Sn4Cd3PbSe2Te6 (Pm)

Sn4Cd3PbSe2Te6 was modelled from Sn2Ge2SeTe3 (R3m; itself made from GeTe by substitution) by replacing 25% of the Ge by Pb in an ordered pattern, then replacing Ge by Cd.

Method
VASP relaxed the cell in PBEsol, with PBE PAW potentials (Se, Cd, Sn_d, Te, Pb_d), a 500 eV cutoff, Gaussian smearing of 0.1 eV. A copy was also relaxed with the machine-learned potential PET-OMAD-S.

Computing times, on virtual CPUs of a shared AMD EPYC server
Method | k-points | One run
PBEsol (VASP) | 8×4×2 | 4 min on 8 CPUs
r2SCAN (VASP) | 8×4×2 | 5.7 min on 16 CPUs
HSE06 (VASP) | 4×3×1 | 12 min on 16 CPUs
PET-OMAD-S | n/a | under 1 s on 1 CPU
One run is the wall time to compute the 16-atom cell from scratch, at fixed geometry with those k-points, plus any analysis of its bands, orbitals and charges, which differs between methods.

Properties
Formation energy (eV/atom): PBEsol gives −0.327, PET-OMAD-S gives −0.331
Volume per atom (Å³): PBEsol gives 28.58, PET-OMAD-S gives 28.46
Bulk modulus (GPa): PET-OMAD-S gives 48

It has no band gap in PBEsol.

Stability
At 0 K, PET-OMAD-S finds no imaginary vibration in a supercell of 32 atoms.

Structure
The crystal is monoclinic, Pm (No. 6), with a = 7.509 Å, b = 4.342 Å, c = 14.248 Å, β = 100.1°. Its sites are Pb 1b (0.998, 1/2, 0.4938); Cd 1a (0.498, 0, 0.4940), 1a (0.247, 0, 0.7386), 1b (0.749, 1/2, 0.7486); Se 1a (0.141, 0, 0.3774), 1b (0.613, 1/2, 0.3832); Sn 1a (0.998, 0, 0.9949), 1b (0.500, 1/2, 0.9998), 1a (0.752, 0, 0.2643), 1b (0.257, 1/2, 0.2640); Te 1b (0.875, 1/2, 0.1315), 1a (0.378, 0, 0.1292), 1a (0.866, 0, 0.6285), 1b (0.387, 1/2, 0.6231), 1b (0.123, 1/2, 0.8639), 1a (0.619, 0, 0.8652).